Relaxed structures: GeSi2C2Sn

In GeSi2C2Sn, every Ge atom was replaced by Zr, Nb or Pb. Each began in the structure of GeSi2C2Sn, and the atoms and the lattice relaxed within its symmetry.

GeSi2C2Sn (P3m1), relaxed in PBEsol (VASP):
{"group": "P3m1", "cell": {"a": 3.484, "c": 8.754}, "sites": [["C", "1b", "1/3", "2/3", 0.6495], ["C", "1c", "2/3", "1/3", 0.3741], ["Ge", "1a", 0, 0, 0.9881], ["Si", "1b", "1/3", "2/3", 0.866], ["Si", "1c", "2/3", "1/3", 0.5868], ["Sn", "1a", 0, 0, 0.2855]]}

PbSi2C2Sn (P3m1), unstable to distortion according to a learned potential, relaxed in PBEsol (VASP):
{"group": "P3m1", "cell": {"a": 3.248, "c": 11.349}, "sites": [["C", "1b", "1/3", "2/3", 0.6219], ["C", "1c", "2/3", "1/3", 0.4059], ["Pb", "1a", 0, 0, 0.0501], ["Si", "1b", "1/3", "2/3", 0.787], ["Si", "1c", "2/3", "1/3", 0.5674], ["Sn", "1a", 0, 0, 0.3178]]}

PbSi2C2Sn (P3m1), held on the lattice of GeSi2C2Sn, relaxed in PBEsol (VASP):
{"group": "P3m1", "cell": {"a": 3.484, "c": 8.755}, "sites": [["C", "1b", "1/3", "2/3", 0.6288], ["C", "1c", "2/3", "1/3", 0.3796], ["Pb", "1a", 0, 0, 0.0041], ["Si", "1b", "1/3", "2/3", 0.8364], ["Si", "1c", "2/3", "1/3", 0.5893], ["Sn", "1a", 0, 0, 0.3118]]}
